Relaxed structures: LaAsS

Films of LaAsS with (010) faces were cut to different thicknesses. Each has the bulk's composition, and bare surfaces. The in-plane lattice was held at the bulk's, and all atoms relaxed.

LaAsS (Pnma), relaxed in r2SCAN:
{"group": "Pnma", "cell": {"a": 17.784, "b": 3.973, "c": 4.086}, "sites": [["As", "4c", 0.0026, 0.25, 0.6958], ["La", "4c", 0.1465, 0.25, 0.2304], ["S", "4c", 0.1858, 0.75, 0.7335]]}

LaAsS (Pnma), relaxed in r2SCAN+D3(BJ)-ATM:
{"group": "Pnma", "cell": {"a": 17.697, "b": 3.958, "c": 4.068}, "sites": [["As", "4c", 0.0025, 0.25, 0.6969], ["La", "4c", 0.1464, 0.25, 0.2295], ["S", "4c", 0.1858, 0.75, 0.7325]]}

The (010) surface of LaAsS (Pnma), 3.9 Å film, relaxed in r2SCAN:
12
Lattice="4.086 0 0 0 17.7825 0 0 0 14.9645" pbc="T T F"
S 3.065 4.21 5.931
S 3.065 13.102 5.931
As 1.022 8.526 6.824
As 1.022 17.417 6.824
La 1.022 2.73 7.042
La 1.022 11.621 7.042
La 3.065 6.161 7.923
La 3.065 15.053 7.923
As 3.065 0.366 8.14
As 3.065 9.257 8.14
S 1.022 4.681 9.034
S 1.022 13.572 9.034

The (010) surface of LaAsS (Pnma), 3.9 Å film, relaxed in PBEsol:
12
Lattice="4.0168 0 0 0 17.4836 0 0 0 14.9645" pbc="T T F"
S 3.013 4.202 5.942
S 3.013 12.943 5.942
As 1.004 8.359 6.827
As 1.004 17.1 6.827
La 1.004 2.684 7
La 1.004 11.426 7
La 3.013 6.057 7.965
La 3.013 14.799 7.965
As 3.013 0.383 8.138
As 3.013 9.125 8.138
S 1.004 4.54 9.023
S 1.004 13.282 9.023

The (010) surface of LaAsS (Pnma), 3.9 Å film, relaxed in r2SCAN+D3(BJ)-ATM:
12
Lattice="4.0682 0 0 0 17.6975 0 0 0 14.9645" pbc="T T F"
S 3.051 4.215 5.923
S 3.051 13.064 5.923
As 1.017 8.478 6.825
As 1.017 17.326 6.825
La 1.017 2.718 7.022
La 1.017 11.567 7.022
La 3.051 6.13 7.942
La 3.051 14.979 7.942
As 3.051 0.371 8.14
As 3.051 9.22 8.14
S 1.017 4.633 9.042
S 1.017 13.482 9.042

The (010) surface of LaAsS (Pnma), 5.9 Å film, relaxed in r2SCAN:
18
Lattice="4.086 0 0 0 17.7825 0 0 0 16.9291" pbc="T T F"
S 3.065 3.509 6.497
La 3.065 6.195 6.549
S 3.065 12.4 6.497
La 3.065 15.086 6.549
As 1.022 8.646 6.697
As 1.022 17.537 6.697
As 3.065 0.009 8.465
La 1.022 2.742 8.465
S 1.022 5.649 8.465
As 3.065 8.9 8.465
La 1.022 11.633 8.465
S 1.022 14.541 8.465
As 1.022 8.646 10.232
As 1.022 17.537 10.232
S 3.065 3.509 10.432
La 3.065 6.195 10.38
S 3.065 12.4 10.432
La 3.065 15.086 10.38

The (010) surface of LaAsS (Pnma), 5.9 Å film, relaxed in PBEsol:
18
Lattice="4.0168 0 0 0 17.4836 0 0 0 16.9291" pbc="T T F"
S 3.013 3.429 6.52
S 3.013 12.171 6.52
La 3.012 6.095 6.562
La 3.013 14.837 6.562
As 1.004 8.513 6.711
As 1.004 17.255 6.711
As 3.013 0.006 8.465
La 1.004 2.69 8.465
S 1.004 5.573 8.465
As 3.013 8.747 8.465
La 1.004 11.432 8.465
S 1.004 14.314 8.465
As 1.004 8.513 10.218
As 1.004 17.255 10.218
S 3.013 3.429 10.409
La 3.012 6.095 10.367
S 3.013 12.171 10.409
La 3.013 14.837 10.367

The (010) surface of LaAsS (Pnma), 5.9 Å film, relaxed in r2SCAN+D3(BJ)-ATM:
18
Lattice="4.0682 0 0 0 17.6975 0 0 0 16.9291" pbc="T T F"
S 3.051 3.483 6.494
La 3.051 6.166 6.547
S 3.051 12.332 6.494
La 3.051 15.015 6.547
As 1.017 8.616 6.697
As 1.017 17.465 6.697
As 3.051 0.011 8.465
La 1.017 2.721 8.465
S 1.017 5.624 8.465
As 3.051 8.86 8.465
La 1.017 11.57 8.465
S 1.017 14.472 8.465
As 1.017 8.616 10.232
As 1.017 17.465 10.232
S 3.051 3.483 10.435
La 3.051 6.166 10.382
S 3.051 12.332 10.435
La 3.051 15.015 10.382

The (010) surface of LaAsS (Pnma), 7.9 Å film, relaxed in r2SCAN:
24
Lattice="4.086 0 0 0 17.7825 0 0 0 18.8936" pbc="T T F"
S 3.065 3.515 6.292
S 3.065 12.406 6.292
As 1.022 8.757 6.625
As 1.022 17.649 6.625
La 3.065 6.184 6.807
La 3.065 15.075 6.807
La 1.022 2.645 8.057
La 1.022 11.537 8.057
As 3.065 8.88 8.228
As 3.065 17.771 8.228
S 1.022 5.616 8.645
S 1.022 14.507 8.645
S 3.065 3.276 10.249
S 3.065 12.167 10.249
As 1.022 0.012 10.665
As 1.022 8.903 10.665
La 3.065 6.246 10.837
La 3.065 15.137 10.837
La 1.022 2.707 12.087
La 1.022 11.599 12.087
As 3.065 0.134 12.269
As 3.065 9.025 12.269
S 1.022 5.376 12.601
S 1.022 14.268 12.601

The (010) surface of LaAsS (Pnma), 7.9 Å film, relaxed in PBEsol:
24
Lattice="4.0168 0 0 0 17.4836 0 0 0 18.8936" pbc="T T F"
S 3.013 3.4 6.343
S 3.013 12.142 6.343
As 1.004 8.579 6.699
As 1.004 17.321 6.699
La 3.013 6.047 6.813
La 3.013 14.788 6.813
La 1.004 2.58 8.122
La 1.004 11.322 8.122
As 3.013 8.69 8.312
As 3.013 17.432 8.312
S 1.004 5.513 8.651
S 1.004 14.255 8.651
S 3.013 3.229 10.243
S 3.013 11.971 10.243
As 1.004 0.052 10.582
As 1.004 8.794 10.582
La 3.013 6.161 10.772
La 3.013 14.903 10.772
La 1.004 2.695 12.08
La 1.004 11.437 12.08
As 3.013 0.163 12.194
As 3.013 8.905 12.194
S 1.004 5.342 12.551
S 1.004 14.084 12.551

The (010) surface of LaAsS (Pnma), 7.9 Å film, relaxed in r2SCAN+D3(BJ)-ATM:
24
Lattice="4.0682 0 0 0 17.6975 0 0 0 18.8936" pbc="T T F"
S 3.051 3.479 6.298
S 3.051 12.328 6.298
As 1.017 8.712 6.636
As 1.017 17.561 6.636
La 3.051 6.144 6.799
La 3.051 14.993 6.799
La 1.017 2.624 8.077
La 1.017 11.473 8.077
As 3.051 8.825 8.243
As 3.051 17.673 8.243
S 1.017 5.586 8.643
S 1.017 14.435 8.643
S 3.051 3.263 10.251
S 3.051 12.111 10.251
As 1.017 0.024 10.65
As 1.017 8.873 10.65
La 3.051 6.225 10.817
La 3.051 15.074 10.817
La 1.017 2.705 12.095
La 1.017 11.554 12.095
As 3.051 0.137 12.258
As 3.051 8.985 12.258
S 1.017 5.37 12.595
S 1.017 14.219 12.595

The (010) surface of LaAsS (Pnma), 9.8 Å film, relaxed in r2SCAN:
30
Lattice="4.086 0 0 0 17.7825 0 0 0 20.8581" pbc="T T F"
S 3.064 3.491 6.421
S 3.065 12.382 6.421
La 3.064 6.193 6.625
La 3.065 15.084 6.625
As 1.02 8.77 6.703
As 1.024 17.662 6.703
La 1.021 2.667 8.289
La 1.022 11.558 8.289
As 3.069 8.799 8.409
As 3.061 17.69 8.409
S 1.021 5.608 8.47
S 1.022 14.499 8.47
As 1.026 0.015 10.429
S 3.064 3.306 10.429
La 3.064 6.287 10.429
As 1.017 8.906 10.429
S 3.065 12.198 10.429
La 3.065 15.178 10.429
S 1.021 5.608 12.388
As 3.069 8.799 12.449
S 1.022 14.499 12.388
As 3.061 17.69 12.449
La 1.021 2.667 12.57
La 1.022 11.558 12.57
La 3.064 6.193 14.233
As 1.02 8.77 14.155
La 3.065 15.084 14.233
As 1.024 17.662 14.155
S 3.064 3.491 14.437
S 3.065 12.382 14.437

The (010) surface of LaAsS (Pnma), 9.8 Å film, relaxed in PBEsol:
30
Lattice="4.0168 0 0 0 17.4836 0 0 0 20.8581" pbc="T T F"
S 3.011 3.416 6.466
S 3.014 12.158 6.466
La 3.01 6.097 6.654
La 3.016 14.838 6.654
As 1 8.603 6.767
As 1.009 17.345 6.767
La 1.002 2.624 8.326
La 1.006 11.366 8.326
S 1.002 5.53 8.488
As 3.019 8.692 8.468
S 1.007 14.272 8.488
As 3.006 17.434 8.468
S 3.011 3.234 10.429
La 3.01 6.164 10.429
As 0.996 8.728 10.429
S 3.014 11.976 10.429
La 3.015 14.906 10.429
As 1.013 17.47 10.429
S 1.002 5.53 12.37
As 3.019 8.692 12.39
S 1.007 14.272 12.37
As 3.006 17.434 12.39
La 1.002 2.624 12.533
La 1.006 11.366 12.533
As 1 8.603 14.092
As 1.009 17.345 14.092
La 3.01 6.097 14.204
La 3.016 14.838 14.204
S 3.011 3.416 14.392
S 3.014 12.158 14.392

The (010) surface of LaAsS (Pnma), 9.8 Å film, relaxed in r2SCAN+D3(BJ)-ATM:
30
Lattice="4.0682 0 0 0 17.6975 0 0 0 20.8581" pbc="T T F"
S 2.951 3.483 6.4
S 3.151 12.332 6.4
La 2.937 6.184 6.607
La 3.165 15.033 6.607
As 0.875 8.635 6.653
As 1.16 17.484 6.653
La 0.908 2.654 8.268
La 1.126 11.503 8.268
As 2.843 0.058 8.416
As 3.26 8.907 8.416
S 0.914 5.574 8.472
S 1.12 14.422 8.472
S 2.966 3.272 10.429
La 2.942 6.224 10.429
As 0.794 8.759 10.429
S 3.136 12.121 10.429
La 3.16 15.073 10.429
As 1.24 17.608 10.429
As 2.843 0.058 12.442
S 0.914 5.574 12.386
As 3.26 8.907 12.442
S 1.12 14.422 12.386
La 0.908 2.654 12.59
La 1.126 11.503 12.59
As 0.875 8.635 14.205
As 1.16 17.484 14.205
La 2.937 6.184 14.251
La 3.165 15.033 14.251
S 2.951 3.483 14.458
S 3.151 12.332 14.458
